Relaxed structures: Mg5GaSn

In Mg5GaSn, one Ga atom in 8 was replaced by Al, Zn or Hg. All runs used one cell of 56 atoms, in which the atoms and the lattice relaxed.

Mg5GaSn (P4/mmm), relaxed in r2SCAN:
{"group": "P4/mmm", "cell": {"a": 4.634, "c": 7.181}, "sites": [["Ga", "1b", 0, 0, 0.5], ["Mg", "1a", 0, 0, 0], ["Mg", "4i", 0, 0.5, 0.2887], ["Sn", "1c", 0.5, 0.5, 0]]}

Mg5GaSn (P4/mmm), relaxed in PBEsol:
{"group": "P4/mmm", "cell": {"a": 4.622, "c": 7.197}, "sites": [["Ga", "1b", 0, 0, 0.5], ["Mg", "1a", 0, 0, 0], ["Mg", "4i", 0, 0.5, 0.2887], ["Sn", "1c", 0.5, 0.5, 0]]}

Mg5GaSn (P4/mmm), relaxed in r2SCAN+SOC:
{"group": "P4/mmm", "cell": {"a": 4.634, "c": 7.178}, "sites": [["Ga", "1b", 0, 0, 0.5], ["Mg", "1a", 0, 0, 0], ["Mg", "4i", 0, 0.5, 0.2886], ["Sn", "1c", 0.5, 0.5, 0]]}

Al substituting for Ga in Mg5GaSn (P4/mmm), 1 in 8, relaxed in r2SCAN:
{"group": "I4/mmm", "cell": {"a": 13.157, "c": 14.317}, "sites": [["Al", "2b", 0, 0, 0.5], ["Ga", "2a", 0, 0, 0], ["Ga", "4c", 0, 0.5, 0], ["Ga", "8h", 0.2486, 0.2486, 0], ["Mg", "4d", 0, 0.5, 0.25], ["Mg", "4e", 0, 0, 0.2542], ["Mg", "8f", 0.25, 0.25, 0.25], ["Mg", "16m", 0.1243, 0.1243, 0.1064], ["Mg", "16m", 0.1272, 0.1272, 0.3937], ["Mg", "32o", 0.1246, 0.3747, 0.1058], ["Sn", "16n", 0, 0.2505, 0.2501]]}

Al substituting for Ga in Mg5GaSn (P4/mmm), 1 in 8, relaxed in PBEsol:
{"group": "I4/mmm", "cell": {"a": 13.153, "c": 14.286}, "sites": [["Al", "2b", 0, 0, 0.5], ["Ga", "2a", 0, 0, 0], ["Ga", "4c", 0, 0.5, 0], ["Ga", "8h", 0.2486, 0.2486, 0], ["Mg", "4d", 0, 0.5, 0.25], ["Mg", "4e", 0, 0, 0.2541], ["Mg", "8f", 0.25, 0.25, 0.25], ["Mg", "16m", 0.1243, 0.1243, 0.1067], ["Mg", "16m", 0.1272, 0.1272, 0.3934], ["Mg", "32o", 0.1246, 0.3747, 0.106], ["Sn", "16n", 0, 0.2505, 0.2501]]}

Al substituting for Ga in Mg5GaSn (P4/mmm), 1 in 8, relaxed in r2SCAN+SOC:
{"group": "I4/mmm", "cell": {"a": 13.159, "c": 14.31}, "sites": [["Al", "2b", 0, 0, 0.5], ["Ga", "2a", 0, 0, 0], ["Ga", "4c", 0, 0.5, 0], ["Ga", "8h", 0.2486, 0.2486, 0], ["Mg", "4d", 0, 0.5, 0.25], ["Mg", "4e", 0, 0, 0.2543], ["Mg", "8f", 0.25, 0.25, 0.25], ["Mg", "16m", 0.1243, 0.1243, 0.1065], ["Mg", "16m", 0.1272, 0.1272, 0.3936], ["Mg", "32o", 0.1246, 0.3747, 0.1058], ["Sn", "16n", 0, 0.2505, 0.2501]]}

Zn substituting for Ga in Mg5GaSn (P4/mmm), 1 in 8, relaxed in r2SCAN:
{"group": "I4/mmm", "cell": {"a": 13.131, "c": 14.285}, "sites": [["Ga", "2a", 0, 0, 0], ["Ga", "4c", 0, 0.5, 0], ["Ga", "8h", 0.2496, 0.2496, 0], ["Mg", "4d", 0, 0.5, 0.25], ["Mg", "4e", 0, 0, 0.2518], ["Mg", "8f", 0.25, 0.25, 0.25], ["Mg", "16m", 0.1238, 0.1238, 0.3958], ["Mg", "16m", 0.1248, 0.1248, 0.1061], ["Mg", "32o", 0.1251, 0.3748, 0.1058], ["Sn", "16n", 0, 0.2503, 0.2498], ["Zn", "2b", 0, 0, 0.5]]}

Zn substituting for Ga in Mg5GaSn (P4/mmm), 1 in 8, relaxed in PBEsol:
{"group": "I4/mmm", "cell": {"a": 13.116, "c": 14.272}, "sites": [["Ga", "2a", 0, 0, 0], ["Ga", "4c", 0, 0.5, 0], ["Ga", "8h", 0.2498, 0.2498, 0], ["Mg", "4d", 0, 0.5, 0.25], ["Mg", "4e", 0, 0, 0.2513], ["Mg", "8f", 0.25, 0.25, 0.25], ["Mg", "16m", 0.1237, 0.1237, 0.3956], ["Mg", "16m", 0.1249, 0.1249, 0.1061], ["Mg", "32o", 0.1251, 0.3748, 0.1059], ["Sn", "16n", 0, 0.2502, 0.2499], ["Zn", "2b", 0, 0, 0.5]]}

Zn substituting for Ga in Mg5GaSn (P4/mmm), 1 in 8, relaxed in r2SCAN+SOC:
{"group": "I4/mmm", "cell": {"a": 13.134, "c": 14.274}, "sites": [["Ga", "2a", 0, 0, 0], ["Ga", "4c", 0, 0.5, 0], ["Ga", "8h", 0.2496, 0.2496, 0], ["Mg", "4d", 0, 0.5, 0.25], ["Mg", "4e", 0, 0, 0.2519], ["Mg", "8f", 0.25, 0.25, 0.25], ["Mg", "16m", 0.1238, 0.1238, 0.3957], ["Mg", "16m", 0.1248, 0.1248, 0.1062], ["Mg", "32o", 0.125, 0.3748, 0.1059], ["Sn", "16n", 0, 0.2503, 0.2498], ["Zn", "2b", 0, 0, 0.5]]}

Hg substituting for Ga in Mg5GaSn (P4/mmm), 1 in 8, relaxed in r2SCAN:
{"group": "I4/mmm", "cell": {"a": 13.163, "c": 14.29}, "sites": [["Ga", "2a", 0, 0, 0], ["Ga", "4c", 0, 0.5, 0], ["Ga", "8h", 0.2487, 0.2487, 0], ["Hg", "2b", 0, 0, 0.5], ["Mg", "4d", 0, 0.5, 0.25], ["Mg", "4e", 0, 0, 0.2524], ["Mg", "8f", 0.25, 0.25, 0.25], ["Mg", "16m", 0.1245, 0.1245, 0.1062], ["Mg", "16m", 0.1263, 0.1263, 0.3943], ["Mg", "32o", 0.1247, 0.3746, 0.1058], ["Sn", "16n", 0, 0.2507, 0.2496]]}

Hg substituting for Ga in Mg5GaSn (P4/mmm), 1 in 8, relaxed in PBEsol:
{"group": "I4/mmm", "cell": {"a": 13.149, "c": 14.278}, "sites": [["Ga", "2a", 0, 0, 0], ["Ga", "4c", 0, 0.5, 0], ["Ga", "8h", 0.2487, 0.2487, 0], ["Hg", "2b", 0, 0, 0.5], ["Mg", "4d", 0, 0.5, 0.25], ["Mg", "4e", 0, 0, 0.252], ["Mg", "8f", 0.25, 0.25, 0.25], ["Mg", "16m", 0.1245, 0.1245, 0.1062], ["Mg", "16m", 0.1263, 0.1263, 0.3941], ["Mg", "32o", 0.1247, 0.3746, 0.1059], ["Sn", "16n", 0, 0.2506, 0.2497]]}

Hg substituting for Ga in Mg5GaSn (P4/mmm), 1 in 8, relaxed in r2SCAN+SOC:
{"group": "I4/mmm", "cell": {"a": 13.16, "c": 14.284}, "sites": [["Ga", "2a", 0, 0, 0], ["Ga", "4c", 0, 0.5, 0], ["Ga", "8h", 0.2488, 0.2488, 0], ["Hg", "2b", 0, 0, 0.5], ["Mg", "4d", 0, 0.5, 0.25], ["Mg", "4e", 0, 0, 0.252], ["Mg", "8f", 0.25, 0.25, 0.25], ["Mg", "16m", 0.1246, 0.1246, 0.1062], ["Mg", "16m", 0.126, 0.126, 0.3944], ["Mg", "32o", 0.1247, 0.3746, 0.1059], ["Sn", "16n", 0, 0.2505, 0.2497]]}
